Relaxed structures: CeOs2Si2

Films of CeOs2Si2 with (100) faces were cut to different thicknesses. Each has the bulk's composition, and bare surfaces. The in-plane lattice was held at the bulk's, and all atoms relaxed.

CeOs2Si2 (I4/mmm), relaxed in r2SCAN (VASP):
{"group": "I4/mmm", "cell": {"a": 4.196, "c": 9.69}, "sites": [["Ce", "2a", 0, 0, 0], ["Os", "4d", 0, 0.5, 0.25], ["Si", "4e", 0, 0, 0.3691]]}

CeOs2Si2 (I4/mmm), relaxed in PBEsol (VASP):
{"group": "I4/mmm", "cell": {"a": 4.152, "c": 9.709}, "sites": [["Ce", "2a", 0, 0, 0], ["Os", "4d", 0, 0.5, 0.25], ["Si", "4e", 0, 0, 0.3723]]}

CeOs2Si2 (I4/mmm), relaxed in BEEF-vdW (VASP):
{"group": "I4/mmm", "cell": {"a": 4.203, "c": 9.783}, "sites": [["Ce", "2a", 0, 0, 0], ["Os", "4d", 0, 0.5, 0.25], ["Si", "4e", 0, 0, 0.371]]}

The (100) surface of CeOs2Si2 (I4/mmm), 4.2 Å film, relaxed in r2SCAN (VASP):
10
Lattice="9.6906 0 0 0 4.1964 0 0 0 15.0758" pbc="T T F"
Si 1.244 2.098 6.089
Si 8.447 2.098 6.089
Os 2.241 0 6.799
Os 7.449 0 6.799
Ce 4.845 2.098 7.028
Ce 0 0 8.048
Os 2.604 2.098 8.277
Os 7.087 2.098 8.277
Si 3.601 0 8.987
Si 6.089 0 8.987

The (100) surface of CeOs2Si2 (I4/mmm), 4.2 Å film, relaxed in PBEsol (VASP):
10
Lattice="9.7086 0 0 0 4.1515 0 0 0 15.0758" pbc="T T F"
Si 1.237 2.076 6.076
Si 8.471 2.076 6.076
Os 2.264 0 6.803
Os 7.445 0 6.803
Ce 4.854 2.076 7.039
Ce 0 0 8.037
Os 2.59 2.076 8.273
Os 7.118 2.076 8.273
Si 3.617 0 9
Si 6.092 0 9

The (100) surface of CeOs2Si2 (I4/mmm), 4.2 Å film, relaxed in BEEF-vdW (VASP):
10
Lattice="9.7833 0 0 0 4.2034 0 0 0 15.0758" pbc="T T F"
Si 1.252 2.102 6.1
Si 8.532 2.102 6.1
Os 2.288 0 6.771
Os 7.496 0 6.771
Ce 4.892 2.102 6.983
Ce 0 0 8.093
Os 2.604 2.102 8.305
Os 7.179 2.102 8.305
Si 3.64 0 8.976
Si 6.143 0 8.976

The (100) surface of CeOs2Si2 (I4/mmm), 6.2 Å film, relaxed in r2SCAN (VASP):
15
Lattice="9.6906 0 0 0 4.1964 0 0 0 17.1516" pbc="T T F"
Si 1.309 2.098 6.447
Si 8.382 2.098 6.447
Ce 4.845 2.098 6.509
Os 2.444 0 6.567
Os 7.247 0 6.567
Ce 0 0 8.576
Si 3.624 0 8.576
Si 6.066 0 8.576
Os 2.462 2.098 8.576
Os 7.229 2.098 8.576
Os 2.444 0 10.585
Os 7.247 0 10.585
Ce 4.845 2.098 10.642
Si 1.309 2.098 10.705
Si 8.382 2.098 10.705

The (100) surface of CeOs2Si2 (I4/mmm), 6.2 Å film, relaxed in PBEsol (VASP):
15
Lattice="9.7086 0 0 0 4.1515 0 0 0 17.1516" pbc="T T F"
Si 1.289 2.076 6.454
Ce 4.854 2.076 6.541
Si 8.419 2.076 6.454
Os 2.458 0 6.581
Os 7.251 0 6.581
Ce 0 0 8.576
Si 3.653 0 8.576
Si 6.056 0 8.576
Os 2.456 2.076 8.576
Os 7.253 2.076 8.576
Os 2.458 0 10.57
Os 7.251 0 10.57
Ce 4.854 2.076 10.611
Si 1.289 2.076 10.698
Si 8.419 2.076 10.698
